MgCd3HgTe5 (R3m)

The starting structure is that of CdTe (F-43m), with 1/5 of the Cd replaced by Hg and 1/5 of the Cd replaced by Mg in one ordered arrangement.

How was it computed?
Structure relaxed by r2SCAN in our DFT code. Also run on that structure: the hybrid HSE06 (our DFT code).

Computing times, on virtual CPUs of a shared AMD EPYC server
Method | k-points | One run
r2SCAN (our DFT code) | 6×6×6 | 3.5 min on 1 CPU
TASK (VASP) | 6×6×6 | not given
HSE06 (our DFT code) | 4×4×4 | 94 s on 4 CPUs
r2SCAN0 (our DFT code) | 4×4×4 | 1.8 min on 6 CPUs
One run is the wall time to compute the 10-atom cell from scratch, at fixed geometry with those k-points, plus any analysis of its bands, orbitals and charges, which differs between methods.

Spin-orbit coupling is left out of the properties listed below, though the crystal holds Hg and Te. For the thermal conductivity, force constants were fitted to randomly displaced supercells, with k-meshes of their own, for the phonons' Boltzmann equation with three-phonon, four-phonon and isotope scattering. The crystal is perfect, ordered and at its 0 K volume, and conduction and scattering by electrons are left out. With r2SCAN or PBEsol, half of about 90 measured crystals came within a fifth and nine in ten within a factor of 2, not counting the softest and most anharmonic, for which no value is given. Heat that tunnels between modes is added, by Wigner's formula. A random alloy can conduct several times less than an ordered one, and tens of times less if its masses differ widely. A learned potential lacks long-range dipole forces, and is typically 10 to 25% from DFT.

Where are the atoms?
The crystal is trigonal (R3m). Its primitive cell in JSON:
{"lattice_angstrom": [[4.6306, 0.0, 0.0], [-2.3153, -4.0102, 0.0], [0.0, 2.6735, -18.8532]], "species": ["Mg", "Cd", "Cd", "Cd", "Te", "Te", "Te", "Te", "Te", "Hg"], "fractional": [[0.5996, 0.1992, 0.7989], [0.9994, 0.9989, 0.9983], [0.8002, 0.6003, 0.4005], [0.2007, 0.4013, 0.602], [0.0496, 0.0991, 0.1487], [0.4502, 0.9003, 0.3505], [0.8504, 0.7008, 0.5513], [0.251, 0.5019, 0.7529], [0.6492, 0.2983, 0.9475], [0.3999, 0.7997, 0.1996]]}

What does the calculation predict?
Property | Method and value
Band gap (eV) | r2SCAN gives 0.73, HSE06 gives 1.12
Formation energy (eV/atom) | r2SCAN gives −0.589
Volume per atom (Å³) | r2SCAN gives 35.01
Mean lattice thermal conductivity at 300 K (W/(m K)) | r2SCAN gives 1.85

In r2SCAN the gap is direct; the valence edge is mainly Te p; the conduction edge is mainly Hg s, Cd s and Te s. r2SCAN0 typically makes a semiconductor's gap 0.7 eV too wide. The hybrid r2SCAN0 in our DFT code disagrees on the band gap, giving 1.94 eV. OptB88-vdW in the program VASP disagrees on the band gap, giving 0.25 eV.

What is known of its stability?
At 0 K, r2SCAN finds no imaginary vibration at the zone centre.